Ti2SnS2Se4 (P3m1)

Ti2SnS2Se4 was built from Hf2SnS2Se4 (P3m1; itself made from HfSe2 by substitution) by replacing Hf by Ti.

The geometry is from r2SCAN+D3(BJ) (our DFT code, 500 eV cutoff) under symmetry constraints. Single-point runs followed with TASK (VASP). Values from rVV10 (our DFT code) and the hybrid HSE06+D3(BJ) (our DFT code) follow a separate relaxation.

Computing times, on virtual CPUs of a shared AMD EPYC server
Method | k-points | One run
r2SCAN+D3(BJ) (our DFT code) | 9×9×2 | 56 s on 1 CPU
rVV10 (our DFT code) | 9×9×2 | 34 s on 1 CPU
r2SCAN+D3(BJ)-ATM (our DFT code) | 9×9×2 | 45 s on 1 CPU
TASK (VASP) | 9×9×2 | not given
HSE06+D3(BJ) (our DFT code) | 9×9×2 | 70 s on 6 CPUs
One run is the wall time to compute the 9-atom cell from scratch, at fixed geometry with those k-points, plus any analysis of its bands, orbitals and charges, which differs between methods.

The formation energy's elemental references include the S8 molecule. HSE06+D3(BJ) (our DFT code): In tests on layered crystals, this functional made a layer's own lattice about 1% too small, and put the layers about 3% too close. HSE06+D3(BJ) tends to make a metal's bands too wide and its moments too large, so a GGA is often nearer to measurement. TASK is a meta-GGA for band gaps, whose exchange depends strongly on the kinetic energy density, with LDA correlation. The density of states is a broadened average over interpolated bands, and can be 20% or more from the value at the Fermi level itself.

Trigonal, P3m1 (No. 156), with a = 3.594 Å, c = 18.049 Å
S 1b (1/3, 2/3, 0.0887), 1b (1/3, 2/3, 0.4128)
Se 1c (2/3, 1/3, 0.2566), 1c (2/3, 1/3, 0.5766), 1c (2/3, 1/3, 0.9150), 1b (1/3, 2/3, 0.7428)
Sn 1a (0, 0, 0.0061)
Ti 1a (0, 0, 0.3419), 1a (0, 0, 0.6596)

Band gap (eV): r2SCAN+D3(BJ) gives 0.00, rVV10 gives 0.00, TASK gives 0.18
Formation energy (eV/atom): r2SCAN+D3(BJ) gives −1.062, rVV10 gives −0.884, HSE06+D3(BJ) gives −1.053
Volume per atom (Å³): r2SCAN+D3(BJ) gives 22.43, rVV10 gives 23.11, HSE06+D3(BJ) gives 21.00
Bulk modulus (GPa): rVV10 gives 37
Density of states at E_F (states/eV per atom): r2SCAN+D3(BJ) gives 0.11, rVV10 gives 0.19
Shear modulus (GPa): rVV10 gives 21
Highest phonon at Γ (cm⁻¹): r2SCAN+D3(BJ) gives 353, rVV10 gives 324

It has no band gap in r2SCAN+D3(BJ), and the states at the Fermi level are mainly Ti d.

At 0 K, r2SCAN+D3(BJ) finds no imaginary vibration at the zone centre.